Relaxed structures: ScIn3Al2N6

Shear strain was applied to ScIn3Al2N6 between [100] and [010]. The strain is the decrease of the right angle between them, in hundredths of a radian. Indices refer to the conventional cell of the ordered crystal (Cm). On the hexagonal axes of the simpler crystal in which Al and Sc aren't told apart, [010] is of the type <11-20>. Only the atoms relaxed in the strained cells.

ScIn3Al2N6 (Cm), relaxed in PBEsol (Quantum ESPRESSO):
{"group": "Cm", "cell": {"a": 12.376, "b": 3.364, "c": 8.004, "beta": 104.32}, "sites": [["Al", "2a", 0.2259, 0.5, 0.9477], ["Al", "2a", 0.3859, 0, 0.2699], ["In", "2a", 0.1125, 0, 0.2174], ["In", "2a", 0.2797, 0.5, 0.5526], ["In", "2a", 0.4443, 0, 0.8946], ["N", "2a", 0.0062, 0.5, 0.1637], ["N", "2a", 0.0849, 0.5, 0.7775], ["N", "2a", 0.176, 0, 0.4875], ["N", "2a", 0.2477, 0, 0.0852], ["N", "2a", 0.3393, 0.5, 0.8251], ["N", "2a", 0.4035, 0.5, 0.4038], ["Sc", "2a", 0.0541, 0, 0.6149]]}

ScIn3Al2N6 (Cm), +1.2% shear strain between [100] and [010], relaxed in PBEsol (Quantum ESPRESSO):
12
Lattice="-0.0202 -3.3644 0 6.198 1.7194 0 -1.9803 -0.0119 7.7557" pbc="T T T"
N 2.897 0.02 0.661
N -0.257 -1.681 1.269
In 0.962 -0.005 1.686
Al 4.241 0.027 2.094
N 4.184 -1.656 3.132
N 1.212 0.015 3.781
In 2.357 -1.674 4.286
Sc -0.549 0.001 4.769
N -0.499 -1.682 6.03
N 2.555 -1.665 6.399
In 3.727 0.012 6.938
Al 0.909 -1.673 7.35

ScIn3Al2N6 (Cm), +2.4% shear strain between [100] and [010], relaxed in PBEsol (Quantum ESPRESSO):
12
Lattice="-0.0404 -3.3644 0 6.2081 1.7565 0 -1.9803 -0.0238 7.7557" pbc="T T T"
N 2.897 0.04 0.661
N -0.268 -1.681 1.269
In 0.962 -0.009 1.686
Al 4.241 0.054 2.093
N 4.174 -1.63 3.132
N 1.212 0.029 3.781
In 2.347 -1.667 4.286
Sc -0.548 0.002 4.769
N -0.51 -1.681 6.03
N 2.545 -1.647 6.399
In 3.727 0.024 6.939
Al 0.899 -1.665 7.35

ScIn3Al2N6 (Cm), +3.6% shear strain between [100] and [010], relaxed in PBEsol (Quantum ESPRESSO):
12
Lattice="-0.0605 -3.3644 0 6.2182 1.7936 0 -1.9803 -0.0357 7.7557" pbc="T T T"
N 2.897 0.061 0.662
N -0.278 -1.68 1.269
In 0.962 -0.014 1.687
Al 4.242 0.08 2.093
N 4.164 -1.605 3.132
N 1.213 0.044 3.781
In 2.337 -1.659 4.286
Sc -0.548 0.003 4.769
N -0.52 -1.681 6.03
N 2.534 -1.629 6.399
In 3.727 0.035 6.938
Al 0.889 -1.656 7.35
